Computed properties of In3Pb2Se2 (R-3m)

In3Pb2Se2 was built from Rh3Pb2Se2 (R-3m) by replacing Rh by In.

Method
We optimised the atoms and lattice with plane-wave r2SCAN in VASP, keeping the symmetry. For comparison we relaxed it with the machine-learned potential MACE-MPA-0.

Computing times, on virtual CPUs of a shared server
Method | k-points | One run
r2SCAN (VASP) | 8×8×8 | not given
r2SCAN (GPAW) | 8×8×8 | 3.6 min on 8 CPUs
r2SCAN+rVV10 (VASP) | 8×8×8 | not given
MACE-MPA-0 | n/a | under 1 s on 1 CPU
One run is the wall time to compute the 7-atom cell from scratch, at fixed geometry with those k-points, plus any analysis of its bands, orbitals and charges, which differs between methods.

A machine-learned potential finds that this structure, once disturbed, distorts and gains at least 140 meV per atom. The density of states is a broadened average over interpolated bands, and can be 20% or more from the value at the Fermi level itself.

Structure
{"space_group": "R-3m (No. 166, hexagonal axes)", "abc_angstrom": [6.406, 6.406, 16.491], "angles": [90, 90, 120], "sites": [["Se", "6c", 0, 0, 0.1859], ["In", "9e", 0, 0.5, 0], ["Pb", "3a", 0, 0, 0], ["Pb", "3b", 0, 0, 0.5]]}

Properties
Property | Method and value
Formation energy (eV/atom) | r2SCAN gives −0.057, MACE-MPA-0 gives −0.033
Volume per atom (Å³) | r2SCAN gives 27.91, MACE-MPA-0 gives 28.94
Density of states at E_F (states/eV per atom) | r2SCAN gives 0.56

It has no band gap in r2SCAN.

Stability
At 0 K, MACE-MPA-0 finds it unstable, with imaginary vibration at the zone centre (down to 58i cm⁻¹).